Relaxed structures: NbW2ReSe8

One point defect at a time was put into NbW2ReSe8: W-on-Se antisite (site 1 of 4); Re-on-Se antisite (site 1 of 4). The perfect cell has 24 atoms. Its lattice was held, and the atoms relaxed.

NbW2ReSe8 (Imm2), relaxed in r2SCAN+rVV10:
{"group": "Imm2", "cell": {"a": 3.311, "b": 26.284, "c": 5.744}, "sites": [["Nb", "2a", 0, 0, 0.6663], ["Re", "2b", 0, 0.5, 0.6622], ["Se", "4d", 0, 0.0627, 0.3257], ["Se", "4d", 0, 0.1867, 0.6673], ["Se", "4d", 0, 0.3131, 0.6683], ["Se", "4d", 0, 0.4353, 0.3398], ["W", "4d", 0, 0.2501, 0.3346]]}

A neutral W-on-Se antisite (site 1 of 4) in NbW2ReSe8 (Imm2), 24-atom cell, relaxed in r2SCAN+rVV10:
24
Lattice="3.3109 0 5.7438 3.3109 0 -5.7438 -1.6554 13.1418 -2.8719" pbc="T T T"
Se 1.659 11.576 -6.893
Se 1.637 4.836 -4.651
Se 1.666 8.15 -4.654
Se 3.312 1.721 -4.009
Se 0.004 11.52 -3.918
Se 3.311 11.519 -3.919
W 3.308 6.445 -3.555
Nb 3.313 0.067 -2.054
Se -0.001 4.846 -1.816
Se -0.002 8.161 -1.793
Se 3.309 8.26 -1.782
W 3.308 4.688 -1.724
Se 1.682 1.797 -1.06
Se 4.945 1.795 -1.058
Se 1.655 11.568 -1.111
W 1.755 6.478 -0.888
W 4.864 6.477 -0.889
Re 1.682 0.091 0.807
Re 4.943 0.086 0.808
Se 1.67 4.836 1.094
Se 1.641 8.149 1.091
Se 3.313 1.741 1.764
W 3.309 6.52 2.036
Nb 3.313 0.091 3.711

A neutral W-on-Se antisite (site 1 of 4) in NbW2ReSe8 (Imm2), 24-atom cell, relaxed in rVV10:
24
Lattice="3.3663 0 5.8273 3.3663 0 -5.8273 -1.6831 13.1773 -2.9137" pbc="T T T"
Se 1.688 11.553 -6.98
Se 1.665 4.847 -4.717
Se 1.695 8.22 -4.726
Se 3.368 1.735 -4.057
Se 0.002 11.502 -3.976
Se 3.369 11.503 -3.978
W 3.364 6.484 -3.603
Nb 3.368 0.046 -2.077
W 3.363 4.69 -1.757
Se -0.002 4.859 -1.842
Se -0.002 8.231 -1.815
Se 3.364 8.34 -1.812
Se 1.705 1.805 -1.077
Se 5.032 1.802 -1.074
Se 1.682 11.553 -1.127
W 1.794 6.515 -0.91
W 4.935 6.514 -0.91
Re 1.699 0.068 0.82
Re 5.038 0.062 0.823
Se 1.697 4.847 1.111
Se 1.668 8.219 1.102
Se 3.369 1.744 1.788
W 3.365 6.566 2.065
Nb 3.369 0.067 3.766

A neutral Re-on-Se antisite (site 1 of 4) in NbW2ReSe8 (Imm2), 24-atom cell, spin-polarized, relaxed in r2SCAN+rVV10:
24
Lattice="3.3109 0 5.7438 3.3109 0 -5.7438 -1.6554 13.1418 -2.8719" pbc="T T T"
Se 1.656 11.543 -6.812
Se 1.646 4.861 -4.714
Se 1.655 8.198 -4.723
Se 3.311 1.7 -3.924
Se -0.003 11.49 -3.845
Se 3.314 11.49 -3.845
W 3.311 6.527 -3.742
Nb 3.311 0.039 -1.978
Se 0 4.858 -1.875
Se 0 8.199 -1.86
Re 3.311 4.72 -1.831
Se 3.311 8.197 -1.846
Se 1.655 11.548 -1.056
Se 1.67 1.761 -0.987
Se 4.952 1.76 -0.987
W 1.664 6.527 -0.903
W 4.957 6.528 -0.903
Re 1.66 0.06 0.875
Re 4.962 0.059 0.876
Se 1.665 4.861 1.03
Se 1.656 8.198 1.021
Se 3.311 1.707 1.82
W 3.311 6.531 1.974
Nb 3.311 0.058 3.772

A neutral Re-on-Se antisite (site 1 of 4) in NbW2ReSe8 (Imm2), 24-atom cell, spin-polarized, relaxed in rVV10 (doubtful):
24
Lattice="3.3663 0 5.8273 3.3663 0 -5.8273 -1.6831 13.1773 -2.9137" pbc="T T T"
Se 1.687 11.535 -6.978
Se 1.68 4.847 -4.722
Se 1.686 8.24 -4.72
Se 3.368 1.714 -4.054
Se 0 11.481 -3.977
Se 3.37 11.483 -3.979
W 3.364 6.502 -3.654
Nb 3.366 0.029 -2.073
Se -0.002 4.853 -1.825
Re 3.364 4.855 -1.775
Se -0.001 8.253 -1.82
Se 3.365 8.333 -1.806
Se 1.703 1.783 -1.076
Se 5.033 1.779 -1.073
Se 1.682 11.54 -1.133
W 1.743 6.525 -0.882
W 4.987 6.525 -0.882
Re 1.692 0.048 0.814
Re 5.044 0.042 0.818
Se 1.683 4.847 1.106
Se 1.677 8.239 1.107
Se 3.368 1.724 1.782
W 3.365 6.549 2.07
Nb 3.37 0.047 3.765
